Computed properties of TaWGeSi3 (Amm2)

The starting structure is that of WSi2 (I4/mmm), with 1/2 of the W replaced by Ta and 1/4 of the Si replaced by Ge in one ordered arrangement.

How was it computed?
GPAW relaxed the cell in PBEsol, with GPAW's PBE PAW data sets, plane waves to 500 eV, Gaussian smearing of 0.1 eV. A copy was also relaxed with the machine-learned potential SevenNet-l3i5.

Computing times, on virtual CPUs of a shared server
Method | k-points | One run
PBEsol (GPAW) | 9×10×10 | 4.5 min on 2 CPUs
SevenNet-l3i5 | n/a | under 1 s on 1 CPU
One run is the wall time to compute the 6-atom cell from scratch, at fixed geometry with those k-points, plus any analysis of its bands, orbitals and charges, which differs between methods.

The density of states is a broadened average over interpolated bands, and can be 20% or more from the value at the Fermi level itself.

Where are the atoms?
Orthorhombic, Amm2 (No. 38), with a = 4.610 Å, b = 4.614 Å, c = 8.056 Å
Si 2a (0, 0, 0.666), 2a (0, 0, 0.336), 2b (1/2, 0, 0.834)
Ge 2b (1/2, 0, 0.167)
Ta 2a (0, 0, 0.998)
W 2b (1/2, 0, 0.500)

What does the calculation predict?
Method | Formation energy (eV/atom) | Volume per atom (Å³) | Bulk modulus (GPa) | Density of states at E_F (states/eV per atom)
PBEsol | −0.382 | 14.28 | n/a | 0.24
SevenNet-l3i5 | −0.243 | 14.60 | 202 | n/a

It has no band gap in PBEsol, and the states at the Fermi level are mainly W d and Ta d.

What is known of its stability?
At 0 K, SevenNet-l3i5 finds no imaginary vibration in a supercell of 48 atoms.